Crystal record: LiLa2RuO6 (C2/m)

The starting structure is a calculated one from the Alexandria database (agm004934159).

HSE06: hybrid DFT (VASP), gave the structure
r2SCAN: meta-GGA DFT (VASP), relaxed for itself
SevenNet-l3i5: machine-learned potential, relaxed for itself

Computing times, on virtual CPUs of a shared Intel Xeon server
Method | k-points | One run
HSE06 (VASP) | 3×3×3 | not given
r2SCAN (VASP) | 6×6×6 | not given
M06 (VASP) | 3×3×3 | not given
SevenNet-l3i5 | n/a | under 1 s on 1 CPU
PBEsol+DMFT (w2dynamics) | 8×8×8 | 26 min on 8 CPUs
One run is the wall time to compute the 10-atom cell from scratch, at fixed geometry with those k-points, plus any analysis of its bands, orbitals and charges, which differs between methods. Semilocal runs correct the energies, forces and stresses of HSE06 (VASP) for a coarse k-mesh, and a single run's time leaves them out. DMFT's k-points and times are for primitive cells, which can have fewer atoms, and one run covers its bands and all the iterations of its loop.

The HSE06 k-mesh is coarse, which can put its gap about 0.05 eV off. The spins were started parallel, and another order may lie lower.

data_LiLa2RuO6
_symmetry_space_group_name_H-M 'C2/m'
_symmetry_Int_Tables_number 12
_cell_length_a 9.631
_cell_length_b 5.482
_cell_length_c 5.594
_cell_angle_alpha 90
_cell_angle_beta 125.25
_cell_angle_gamma 90
loop_
_atom_site_label
_atom_site_fract_x
_atom_site_fract_y
_atom_site_fract_z
Li1 0 0 0
O1 0.2624 0 0.1739
O2 0.0494 0.2557 0.31
Ru1 0 0.5 0.5
La1 0.2511 0 0.7405

Li has 6 O at 2.06 to 2.12 Å; La has 5 O at 2.36 to 2.49 Å; Ru has 6 O at 1.93 to 1.94 Å.

Property | HSE06 | r2SCAN | SevenNet-l3i5
Band gap (eV) | 2.27 | 0.95 | n/a
Formation energy (eV/atom) | −2.591 | −2.764 | −2.426
Spin moment per atom (μB) | 0.30 | 0.30 | n/a
Volume per atom (Å³) | 12.06 | 12.09 | 12.58
Bulk modulus (GPa) | n/a | n/a | 92
Harmonic-mean hole mass (m_e) | n/a | 2.12 | n/a

PBEsol in the program Quantum ESPRESSO disagrees on the band gap, giving 0.13 eV. Local-orbital WC in the program SIESTA disagrees on the band gap, giving 0.17 eV. Dynamical mean-field theory (PBEsol+DMFT in w2dynamics; U = 4.8 eV and J = 0.62 eV on Ru d; a static U of 8 eV on O p; no 4f states) describes the paramagnet at 600 K. Such results depend on U and J, and a gap is typically 0.6 eV off. The paramagnet is an insulator, whose states are 51% Ru d just below the gap and 72% just above. It has a gap of about 1.1 eV and unscreened d moments of up to 2.3 μB.

A sample of this composition has been made, with a cell that fits P21/c (Battle et al., 2003).

At 0 K, SevenNet-l3i5 finds it unstable, with imaginary vibration in a supercell of 80 atoms (down to 74i cm⁻¹).